Relaxed structures: B2NP

Hydrostatic pressure was applied to B2NP. The atoms and the lattice relaxed at each pressure.

B2NP (Amm2), unstable to distortion according to a learned potential, relaxed in r2SCAN+D4:
{"group": "Amm2", "cell": {"a": 7.102, "b": 2.832, "c": 15.062}, "sites": [["B", "2a", 0, 0, 0.0118], ["B", "2a", 0, 0, 0.3282], ["B", "2a", 0, 0, 0.6445], ["B", "2b", 0.5, 0, 0.2259], ["B", "2b", 0.5, 0, 0.5795], ["B", "2b", 0.5, 0, 0.8729], ["N", "2a", 0, 0, 0.5507], ["N", "2b", 0.5, 0, 0.1261], ["N", "2b", 0.5, 0, 0.7737], ["P", "2a", 0, 0, 0.2117], ["P", "2a", 0, 0, 0.8931], ["P", "2b", 0.5, 0, 0.4486]]}

B2NP (Amm2), at 1 GPa, relaxed in r2SCAN+D3(BJ):
{"group": "Amm2", "cell": {"a": 6.846, "b": 2.826, "c": 15.038}, "sites": [["B", "2a", 0, 0, 0.0126], ["B", "2a", 0, 0, 0.329], ["B", "2a", 0, 0, 0.6452], ["B", "2b", 0.5, 0, 0.2252], ["B", "2b", 0.5, 0, 0.5786], ["B", "2b", 0.5, 0, 0.8722], ["N", "2a", 0, 0, 0.5514], ["N", "2b", 0.5, 0, 0.1252], ["N", "2b", 0.5, 0, 0.7729], ["P", "2a", 0, 0, 0.2125], ["P", "2a", 0, 0, 0.8938], ["P", "2b", 0.5, 0, 0.448]]}

B2NP (Amm2), at 1 GPa, relaxed in rVV10:
{"group": "Amm2", "cell": {"a": 6.925, "b": 2.849, "c": 15.134}, "sites": [["B", "2a", 0, 0, 0.013], ["B", "2a", 0, 0, 0.3296], ["B", "2a", 0, 0, 0.646], ["B", "2b", 0.5, 0, 0.2244], ["B", "2b", 0.5, 0, 0.5778], ["B", "2b", 0.5, 0, 0.8717], ["N", "2a", 0, 0, 0.5521], ["N", "2b", 0.5, 0, 0.1245], ["N", "2b", 0.5, 0, 0.7725], ["P", "2a", 0, 0, 0.2131], ["P", "2a", 0, 0, 0.8944], ["P", "2b", 0.5, 0, 0.4474]]}

B2NP (Amm2), at 1 GPa, relaxed in r2SCAN+D4:
{"group": "Amm2", "cell": {"a": 6.881, "b": 2.827, "c": 15.042}, "sites": [["B", "2a", 0, 0, 0.3546], ["B", "2a", 0, 0, 0.6709], ["B", "2a", 0, 0, 0.9873], ["B", "2b", 0.5, 0, 0.128], ["B", "2b", 0.5, 0, 0.4215], ["B", "2b", 0.5, 0, 0.775], ["N", "2a", 0, 0, 0.4485], ["N", "2b", 0.5, 0, 0.2272], ["N", "2b", 0.5, 0, 0.8749], ["P", "2a", 0, 0, 0.106], ["P", "2a", 0, 0, 0.7873], ["P", "2b", 0.5, 0, 0.5522]]}

B2NP (Amm2), at 2 GPa, relaxed in r2SCAN+D3(BJ):
{"group": "Amm2", "cell": {"a": 6.686, "b": 2.822, "c": 15.02}, "sites": [["B", "2a", 0, 0, 0.0136], ["B", "2a", 0, 0, 0.3299], ["B", "2a", 0, 0, 0.6462], ["B", "2b", 0.5, 0, 0.2243], ["B", "2b", 0.5, 0, 0.5776], ["B", "2b", 0.5, 0, 0.8713], ["N", "2a", 0, 0, 0.5523], ["N", "2b", 0.5, 0, 0.1242], ["N", "2b", 0.5, 0, 0.772], ["P", "2a", 0, 0, 0.2135], ["P", "2a", 0, 0, 0.8948], ["P", "2b", 0.5, 0, 0.4471]]}

B2NP (Amm2), at 2 GPa, relaxed in rVV10:
{"group": "Amm2", "cell": {"a": 6.773, "b": 2.844, "c": 15.115}, "sites": [["B", "2a", 0, 0, 0.0135], ["B", "2a", 0, 0, 0.33], ["B", "2a", 0, 0, 0.6464], ["B", "2b", 0.5, 0, 0.224], ["B", "2b", 0.5, 0, 0.5773], ["B", "2b", 0.5, 0, 0.8714], ["N", "2a", 0, 0, 0.5525], ["N", "2b", 0.5, 0, 0.1241], ["N", "2b", 0.5, 0, 0.7721], ["P", "2a", 0, 0, 0.2135], ["P", "2a", 0, 0, 0.8948], ["P", "2b", 0.5, 0, 0.447]]}

B2NP (Amm2), at 2 GPa, relaxed in r2SCAN+D4:
{"group": "Amm2", "cell": {"a": 6.718, "b": 2.823, "c": 15.024}, "sites": [["B", "2a", 0, 0, 0.0135], ["B", "2a", 0, 0, 0.3298], ["B", "2a", 0, 0, 0.6461], ["B", "2b", 0.5, 0, 0.2243], ["B", "2b", 0.5, 0, 0.5777], ["B", "2b", 0.5, 0, 0.8713], ["N", "2a", 0, 0, 0.5523], ["N", "2b", 0.5, 0, 0.1243], ["N", "2b", 0.5, 0, 0.7721], ["P", "2a", 0, 0, 0.2134], ["P", "2a", 0, 0, 0.8947], ["P", "2b", 0.5, 0, 0.4472]]}

B2NP (Amm2), at 3 GPa, relaxed in r2SCAN+D3(BJ):
{"group": "Amm2", "cell": {"a": 6.558, "b": 2.818, "c": 15.003}, "sites": [["B", "2a", 0, 0, 0.0141], ["B", "2a", 0, 0, 0.3304], ["B", "2a", 0, 0, 0.6467], ["B", "2b", 0.5, 0, 0.2237], ["B", "2b", 0.5, 0, 0.577], ["B", "2b", 0.5, 0, 0.8707], ["N", "2a", 0, 0, 0.5529], ["N", "2b", 0.5, 0, 0.1235], ["N", "2b", 0.5, 0, 0.7715], ["P", "2a", 0, 0, 0.2141], ["P", "2a", 0, 0, 0.8953], ["P", "2b", 0.5, 0, 0.4467]]}

B2NP (Amm2), at 3 GPa, relaxed in rVV10:
{"group": "Amm2", "cell": {"a": 6.645, "b": 2.84, "c": 15.097}, "sites": [["B", "2a", 0, 0, 0.0142], ["B", "2a", 0, 0, 0.3308], ["B", "2a", 0, 0, 0.6472], ["B", "2b", 0.5, 0, 0.2233], ["B", "2b", 0.5, 0, 0.5765], ["B", "2b", 0.5, 0, 0.8706], ["N", "2a", 0, 0, 0.5533], ["N", "2b", 0.5, 0, 0.1232], ["N", "2b", 0.5, 0, 0.7714], ["P", "2a", 0, 0, 0.2143], ["P", "2a", 0, 0, 0.8956], ["P", "2b", 0.5, 0, 0.4464]]}

B2NP (Amm2), at 3 GPa, relaxed in r2SCAN+D4:
{"group": "Amm2", "cell": {"a": 6.586, "b": 2.819, "c": 15.007}, "sites": [["B", "2a", 0, 0, 0.014], ["B", "2a", 0, 0, 0.3303], ["B", "2a", 0, 0, 0.6467], ["B", "2b", 0.5, 0, 0.2238], ["B", "2b", 0.5, 0, 0.5771], ["B", "2b", 0.5, 0, 0.8708], ["N", "2a", 0, 0, 0.5528], ["N", "2b", 0.5, 0, 0.1236], ["N", "2b", 0.5, 0, 0.7716], ["P", "2a", 0, 0, 0.214], ["P", "2a", 0, 0, 0.8952], ["P", "2b", 0.5, 0, 0.4467]]}
